Relaxed structures: Ga3AlP3As

One point defect at a time was put into Ga3AlP3As: Ga vacancy (site 2 of 3); Ga vacancy (site 3 of 3); As vacancy. The perfect cell has 32 atoms. Its lattice was held, and the atoms relaxed.

A neutral Ga vacancy (site 2 of 3) in Ga3AlP3As (Pmm2), 32-atom cell, spin-polarized, relaxed in r2SCAN:
{"group": "Fmm2", "cell": {"a": 7.796, "b": 15.588, "c": 22.022}, "sites": [["Al", "4a", 0, 0, 0.4966], ["Al", "4a", 0, 0, 0.9968], ["Al", "8c", 0, 0.2499, 0.9966], ["As", "8c", 0, 0.1246, 0.5629], ["As", "8c", 0, 0.125, 0.0628], ["Ga", "4a", 0, 0, 0.7494], ["Ga", "8c", 0, 0.2499, 0.2501], ["Ga", "16e", 0.249, 0.1221, 0.1303], ["Ga", "16e", 0.25, 0.124, 0.8723], ["P", "8b", 0.25, 0.25, 0.189], ["P", "8b", 0.25, 0.25, 0.4345], ["P", "8c", 0, 0.1246, 0.8118], ["P", "8c", 0, 0.127, 0.3121], ["P", "8d", 0.2435, 0, 0.1929], ["P", "8d", 0.2496, 0, 0.935]]}

A neutral Ga vacancy (site 2 of 3) in Ga3AlP3As (Pmm2), 32-atom cell, spin-polarized, relaxed in PBEsol (doubtful):
{"group": "Fmm2", "cell": {"a": 7.785, "b": 15.56, "c": 21.968}, "sites": [["Al", "4a", 0, 0, 0.0035], ["Al", "4a", 0, 0, 0.504], ["Al", "8c", 0, 0.2495, 0.5038], ["As", "8c", 0, 0.1246, 0.9361], ["As", "8c", 0, 0.1246, 0.4365], ["Ga", "4a", 0, 0, 0.749], ["Ga", "8c", 0, 0.2481, 0.2478], ["Ga", "16e", 0.2434, 0.1241, 0.1294], ["Ga", "16e", 0.2484, 0.1225, 0.3683], ["P", "8b", 0.25, 0.25, 0.0663], ["P", "8b", 0.25, 0.25, 0.3096], ["P", "8c", 0, 0.1179, 0.1936], ["P", "8c", 0, 0.1251, 0.6872], ["P", "8d", 0.242, 0, 0.3051], ["P", "8d", 0.2494, 0, 0.0657]]}

A neutral Ga vacancy (site 3 of 3) in Ga3AlP3As (Pmm2), 32-atom cell, spin-polarized, relaxed in r2SCAN:
{"group": "Fmm2", "cell": {"a": 7.796, "b": 15.588, "c": 22.022}, "sites": [["Al", "16e", 0.248, 0.121, 0.1231], ["As", "8b", 0.25, 0.25, 0.186], ["As", "8d", 0.2278, 0, 0.1931], ["Ga", "4a", 0, 0, 0.4986], ["Ga", "4a", 0, 0, 0.7504], ["Ga", "4a", 0, 0, 0.9981], ["Ga", "8c", 0, 0.2491, 0.7519], ["Ga", "8c", 0, 0.2495, 0.4991], ["Ga", "16e", 0.2491, 0.1243, 0.8749], ["P", "8b", 0.25, 0.25, 0.437], ["P", "8c", 0, 0.124, 0.561], ["P", "8c", 0, 0.124, 0.8138], ["P", "8c", 0, 0.1247, 0.0599], ["P", "8c", 0, 0.1298, 0.3152], ["P", "8d", 0.2498, 0, 0.4367]]}

A neutral Ga vacancy (site 3 of 3) in Ga3AlP3As (Pmm2), 32-atom cell, spin-polarized, relaxed in PBEsol (doubtful):
{"group": "Fmm2", "cell": {"a": 7.785, "b": 15.56, "c": 21.968}, "sites": [["Al", "16e", 0.2477, 0.1203, 0.8762], ["As", "8b", 0.25, 0.25, 0.3129], ["As", "8d", 0.2189, 0, 0.8034], ["Ga", "4a", 0, 0, 0.0024], ["Ga", "4a", 0, 0, 0.2491], ["Ga", "4a", 0, 0, 0.5018], ["Ga", "8c", 0, 0.2482, 0.7465], ["Ga", "8c", 0, 0.2497, 0.5012], ["Ga", "16e", 0.2453, 0.1243, 0.6264], ["P", "8b", 0.25, 0.25, 0.0635], ["P", "8c", 0, 0.1199, 0.6896], ["P", "8c", 0, 0.1235, 0.4386], ["P", "8c", 0, 0.1244, 0.9399], ["P", "8c", 0, 0.1247, 0.1856], ["P", "8d", 0.2496, 0, 0.5637]]}

A neutral As vacancy in Ga3AlP3As (Pmm2), 32-atom cell, spin-polarized, relaxed in r2SCAN:
{"group": "Fmm2", "cell": {"a": 7.796, "b": 15.588, "c": 22.022}, "sites": [["Al", "8c", 0, 0.0952, 0.8744], ["Al", "8c", 0, 0.1316, 0.3712], ["As", "4a", 0, 0, 0.435], ["As", "8c", 0, 0.2356, 0.9346], ["Ga", "8b", 0.25, 0.25, 0.0005], ["Ga", "8b", 0.25, 0.25, 0.2513], ["Ga", "8c", 0, 0.1247, 0.6271], ["Ga", "8c", 0, 0.1262, 0.1252], ["Ga", "8d", 0.2432, 0, 0.5043], ["Ga", "8d", 0.2444, 0, 0.2483], ["P", "4a", 0, 0, 0.1849], ["P", "4a", 0, 0, 0.6884], ["P", "8c", 0, 0.2491, 0.1889], ["P", "16e", 0.2478, 0.1229, 0.8117], ["P", "16e", 0.2487, 0.1263, 0.5638]]}

A neutral As vacancy in Ga3AlP3As (Pmm2), 32-atom cell, spin-polarized, relaxed in PBEsol:
{"group": "Fmm2", "cell": {"a": 7.785, "b": 15.56, "c": 21.968}, "sites": [["Al", "8c", 0, 0.094, 0.6246], ["Al", "8c", 0, 0.1318, 0.1289], ["As", "4a", 0, 0, 0.0649], ["As", "8c", 0, 0.2349, 0.5655], ["Ga", "8b", 0.25, 0.25, 0.2485], ["Ga", "8b", 0.25, 0.25, 0.4995], ["Ga", "8c", 0, 0.1244, 0.8731], ["Ga", "8c", 0, 0.1264, 0.3748], ["Ga", "8d", 0.2444, 0, 0.2517], ["Ga", "8d", 0.2477, 0, 0.9965], ["P", "4a", 0, 0, 0.3152], ["P", "4a", 0, 0, 0.8116], ["P", "8c", 0, 0.2491, 0.311], ["P", "16e", 0.2468, 0.1227, 0.6881], ["P", "16e", 0.2491, 0.1261, 0.9364]]}
